Relaxed structures: MgZnO2

In MgZnO2, every Mg atom was replaced by Ca or Cd. Each began in the structure of MgZnO2, and the atoms and the lattice relaxed within its symmetry.

MgZnO2 (P-4m2), relaxed in r2SCAN-L (VASP):
{"group": "P-4m2", "cell": {"a": 3.247, "c": 4.503}, "sites": [["Mg", "1a", 0, 0, 0], ["O", "2g", 0, 0.5, 0.2443], ["Zn", "1c", 0.5, 0.5, 0.5]]}

MgZnO2 (P-4m2), relaxed in r2SCAN+rVV10 (our DFT code):
{"group": "P-4m2", "cell": {"a": 3.233, "c": 4.484}, "sites": [["Mg", "1a", 0, 0, 0], ["O", "2g", 0, 0.5, 0.2469], ["Zn", "1c", 0.5, 0.5, 0.5]]}

MgZnO2 (P-4m2), relaxed in LDA (CP2K):
{"group": "P-4m2", "cell": {"a": 3.241, "c": 4.426}, "sites": [["Mg", "1a", 0, 0, 0], ["O", "2g", 0, 0.5, 0.2498], ["Zn", "1c", 0.5, 0.5, 0.5]]}

CaZnO2 (P-4m2), relaxed in r2SCAN (our DFT code):
{"group": "P-4m2", "cell": {"a": 3.842, "c": 3.51}, "sites": [["Ca", "1a", 0, 0, 0], ["O", "2g", 0, 0.5, 0.3382], ["Zn", "1c", 0.5, 0.5, 0.5]]}

CaZnO2 (P-4m2), relaxed in r2SCAN-L (VASP):
{"group": "P-4m2", "cell": {"a": 3.855, "c": 3.529}, "sites": [["Ca", "1a", 0, 0, 0], ["O", "2g", 0, 0.5, 0.3352], ["Zn", "1c", 0.5, 0.5, 0.5]]}

CaZnO2 (P-4m2), relaxed in r2SCAN+rVV10 (our DFT code):
{"group": "P-4m2", "cell": {"a": 3.85, "c": 3.42}, "sites": [["Ca", "1a", 0, 0, 0], ["O", "2g", 0, 0.5, 0.3471], ["Zn", "1c", 0.5, 0.5, 0.5]]}

CaZnO2 (P-4m2), relaxed in LDA (CP2K):
{"group": "P-4m2", "cell": {"a": 3.812, "c": 3.429}, "sites": [["Ca", "1a", 0, 0, 0], ["O", "2g", 0, 0.5, 0.3451], ["Zn", "1c", 0.5, 0.5, 0.5]]}

CdZnO2 (P-4m2), relaxed in r2SCAN (our DFT code):
{"group": "P-4m2", "cell": {"a": 3.363, "c": 4.902}, "sites": [["Cd", "1a", 0, 0, 0], ["O", "2g", 0, 0.5, 0.2851], ["Zn", "1c", 0.5, 0.5, 0.5]]}

CdZnO2 (P-4m2), relaxed in r2SCAN-L (VASP):
{"group": "P-4m2", "cell": {"a": 3.383, "c": 4.937}, "sites": [["Cd", "1a", 0, 0, 0], ["O", "2g", 0, 0.5, 0.2857], ["Zn", "1c", 0.5, 0.5, 0.5]]}

CdZnO2 (P-4m2), relaxed in r2SCAN+rVV10 (our DFT code):
{"group": "P-4m2", "cell": {"a": 3.348, "c": 4.893}, "sites": [["Cd", "1a", 0, 0, 0], ["O", "2g", 0, 0.5, 0.2852], ["Zn", "1c", 0.5, 0.5, 0.5]]}

CdZnO2 (P-4m2), relaxed in LDA (CP2K):
{"group": "P-4m2", "cell": {"a": 3.322, "c": 4.889}, "sites": [["Cd", "1a", 0, 0, 0], ["O", "2g", 0, 0.5, 0.2861], ["Zn", "1c", 0.5, 0.5, 0.5]]}

CdZnO2 (P-4m2), held on the lattice of MgZnO2, relaxed in r2SCAN (our DFT code):
{"group": "P-4m2", "cell": {"a": 3.24, "c": 4.497}, "sites": [["Cd", "1a", 0, 0, 0], ["O", "2g", 0, 0.5, 0.2896], ["Zn", "1c", 0.5, 0.5, 0.5]]}

CdZnO2 (P-4m2), held on the lattice of MgZnO2, relaxed in r2SCAN-L (VASP):
{"group": "P-4m2", "cell": {"a": 3.247, "c": 4.503}, "sites": [["Cd", "1a", 0, 0, 0], ["O", "2g", 0, 0.5, 0.2907], ["Zn", "1c", 0.5, 0.5, 0.5]]}

CdZnO2 (P-4m2), held on the lattice of MgZnO2, relaxed in r2SCAN+rVV10 (our DFT code):
{"group": "P-4m2", "cell": {"a": 3.233, "c": 4.484}, "sites": [["Cd", "1a", 0, 0, 0], ["O", "2g", 0, 0.5, 0.2899], ["Zn", "1c", 0.5, 0.5, 0.5]]}

CdZnO2 (P-4m2), held on the lattice of MgZnO2, relaxed in LDA (CP2K):
{"group": "P-4m2", "cell": {"a": 3.241, "c": 4.427}, "sites": [["Cd", "1a", 0, 0, 0], ["O", "2g", 0, 0.5, 0.2911], ["Zn", "1c", 0.5, 0.5, 0.5]]}
